Relaxed structures: Co3Cu4

Films of Co3Cu4 were cut with (010) or (110) faces. Each has the bulk's composition, and bare surfaces. Indices refer to the conventional cell of the ordered crystal (Imm2). On the cubic axes of the simpler crystal in which Co and Cu aren't told apart, (010) is of the type {100} and (110) is of the type {111}. The in-plane lattice was held at the bulk's, and all atoms relaxed.

Co3Cu4 (Imm2), spin-polarized, relaxed in PBEsol:
{"group": "Imm2", "cell": {"a": 2.471, "b": 3.546, "c": 17.449}, "sites": [["Co", "2a", 0, 0, 0.2887], ["Co", "2a", 0, 0, 0.43], ["Co", "2a", 0, 0, 0.9957], ["Cu", "2a", 0, 0, 0.1424], ["Cu", "2a", 0, 0, 0.5706], ["Cu", "2a", 0, 0, 0.7156], ["Cu", "2a", 0, 0, 0.857]]}

The (010) surface of Co3Cu4 (Imm2), 8.9 Å film, spin-polarized, relaxed in r2SCAN:
35
Lattice="17.5225 0 0 0 2.4691 0 0 0 20.0921" pbc="T T F"
Co 3.714 1.235 6.401
Cu 6.257 1.235 6.443
Cu 11.255 1.235 6.4
Cu 13.766 1.235 6.443
Co 1.211 1.235 6.535
Co 8.791 1.235 6.533
Cu 16.273 1.235 6.469
Co 0.059 0 8.245
Cu 2.535 0 8.232
Cu 4.987 0 8.208
Co 10.031 0 8.233
Co 12.467 0 8.178
Cu 15.015 0 8.224
Cu 7.497 0 8.254
Co 1.257 1.235 10.046
Co 3.727 1.235 10.046
Cu 6.248 1.235 10.046
Co 8.852 1.235 10.046
Cu 11.307 1.235 10.046
Cu 13.751 1.235 10.046
Cu 16.259 1.235 10.046
Co 0.059 0 11.847
Cu 7.497 0 11.838
Cu 2.535 0 11.86
Cu 4.987 0 11.884
Co 10.031 0 11.859
Co 12.467 0 11.914
Cu 15.015 0 11.868
Co 1.211 1.235 13.557
Cu 6.257 1.235 13.649
Co 8.791 1.235 13.559
Cu 13.766 1.235 13.649
Cu 16.273 1.235 13.623
Co 3.714 1.235 13.691
Cu 11.255 1.235 13.692

The (010) surface of Co3Cu4 (Imm2), 8.9 Å film, spin-polarized, relaxed in PBEsol:
35
Lattice="17.4494 0 0 0 2.4711 0 0 0 20.0921" pbc="T T F"
Co 3.635 1.236 6.481
Cu 6.234 1.236 6.495
Cu 11.205 1.236 6.497
Cu 13.71 1.236 6.531
Cu 16.234 1.236 6.537
Co 1.277 1.236 6.608
Co 8.779 1.236 6.63
Cu 4.955 0 8.221
Co 12.411 0 8.23
Co 0.081 0 8.278
Cu 2.52 0 8.31
Cu 7.46 0 8.288
Co 9.946 0 8.281
Cu 14.968 0 8.264
Co 1.215 1.236 10.046
Co 3.726 1.236 10.046
Cu 6.212 1.236 10.046
Co 8.805 1.236 10.046
Cu 11.238 1.236 10.046
Cu 13.684 1.236 10.046
Cu 16.209 1.236 10.046
Co 0.081 0 11.814
Cu 2.52 0 11.782
Cu 7.46 0 11.804
Co 9.946 0 11.811
Cu 14.968 0 11.828
Cu 4.955 0 11.871
Co 12.411 0 11.862
Co 1.277 1.236 13.484
Co 8.779 1.236 13.462
Co 3.635 1.236 13.611
Cu 6.234 1.236 13.597
Cu 11.205 1.236 13.596
Cu 13.71 1.236 13.561
Cu 16.234 1.236 13.555

The (110) surface of Co3Cu4 (Imm2), 10.1 Å film, spin-polarized, relaxed in r2SCAN:
35
Lattice="4.3882 0 0 -2.1941 8.7612 0 0 0 21.1095" pbc="T T F"
Cu 0.691 3.744 6.442
Cu 0.649 6.228 6.422
Cu 0.681 1.247 6.458
Cu 2.892 2.489 6.45
Co 2.846 5.052 6.52
Co -1.546 7.503 6.565
Co 0.627 8.675 6.567
Cu 3.684 1.274 8.514
Cu 1.486 2.501 8.494
Cu -0.699 3.769 8.498
Co 1.495 5.055 8.484
Cu -0.677 6.251 8.533
Co 1.506 7.555 8.522
Co -0.708 8.699 8.531
Cu 2.279 1.277 10.555
Cu 0.085 2.51 10.555
Cu 2.279 3.777 10.555
Co 0.085 5.051 10.555
Cu 2.279 6.259 10.555
Co 0.085 7.553 10.555
Co -2.109 8.712 10.555
Cu 0.874 1.274 12.595
Cu 3.072 2.501 12.616
Cu 0.869 3.769 12.612
Co 3.064 5.055 12.626
Cu 0.847 6.251 12.577
Co -1.336 7.555 12.588
Co 0.878 8.699 12.579
Co 1.716 7.503 14.544
Co -0.457 8.675 14.543
Co 1.712 5.052 14.589
Cu 3.878 1.247 14.651
Cu 1.666 2.489 14.659
Cu -0.521 3.744 14.668
Cu -0.479 6.228 14.687

The (110) surface of Co3Cu4 (Imm2), 10.1 Å film, spin-polarized, relaxed in PBEsol:
35
Lattice="4.322 0 0 -2.161 8.7247 0 0 0 21.1095" pbc="T T F"
Cu 0.703 6.22 6.435
Cu 0.737 1.227 6.475
Cu 2.902 2.483 6.468
Cu 0.72 3.754 6.468
Co 2.838 5.036 6.594
Co -1.449 7.484 6.6
Co 0.708 8.639 6.607
Cu 3.673 1.249 8.529
Cu 1.509 2.492 8.507
Cu -0.647 3.756 8.531
Co 1.502 5.048 8.492
Cu -0.642 6.229 8.545
Co 1.504 7.506 8.534
Co -0.657 8.654 8.538
Cu 2.245 1.244 10.555
Cu 0.084 2.489 10.555
Cu 2.245 3.771 10.555
Co 0.084 5.039 10.555
Cu 2.245 6.226 10.555
Co 0.084 7.508 10.555
Co -2.077 8.658 10.555
Cu 0.816 1.249 12.581
Cu 2.981 2.492 12.603
Cu 0.814 3.756 12.579
Co 2.987 5.048 12.617
Cu 0.81 6.229 12.565
Co -1.337 7.506 12.575
Co 0.825 8.654 12.572
Co 1.652 5.036 14.515
Co 1.617 7.484 14.51
Co -0.541 8.639 14.503
Cu 3.753 1.227 14.635
Cu 1.587 2.483 14.642
Cu -0.553 3.754 14.642
Cu -0.536 6.22 14.675
